Monoclinic Y5Mo2Se12 from first principles

This crystal was built from Y5Mo2O12 (C2/m) by replacing O by Se.

Structure relaxed by r2SCAN in the program VASP. Relaxed separately: PBEsol (Quantum ESPRESSO).

Computing times, on virtual CPUs of a shared Intel Xeon server
Method | k-points | One run
r2SCAN (VASP) | 6×6×4 | not given
r2SCAN (GPAW) | 6×6×4 | 48 min on 8 CPUs
PBEsol (Quantum ESPRESSO) | 6×6×4 | not given
One run is the wall time to compute the 19-atom cell from scratch, at fixed geometry with those k-points, plus any analysis of its bands, orbitals and charges, which differs between methods.

The density of states is a broadened average over interpolated bands, and can be 20% or more from the value at the Fermi level itself.

data_Y5Mo2Se12
_symmetry_space_group_name_H-M 'C2/m'
_symmetry_Int_Tables_number 12
_cell_length_a 15.55
_cell_length_b 7.235
_cell_length_c 9.269
_cell_angle_alpha 90
_cell_angle_beta 107.71
_cell_angle_gamma 90
loop_
_atom_site_label
_atom_site_fract_x
_atom_site_fract_y
_atom_site_fract_z
Se1 0.0015 0 0.2989
Se2 0.4951 0 0.311
Se3 0.1472 0.253 0.067
Se4 0.3312 0.2423 0.4135
Y1 0 0 0
Y2 0.2992 0 0.1435
Y3 0.3196 0 0.6713
Mo1 0 0.2095 0.5

Method | Formation energy (eV/atom) | Volume per atom (Å³) | Density of states within 0.4 eV of E_F (states/eV per atom)
r2SCAN | −1.510 | 26.14 | 0.34
PBEsol | −1.286 | 25.21 | 0.37

It has no band gap in r2SCAN, and the states at the Fermi level are mainly Mo d.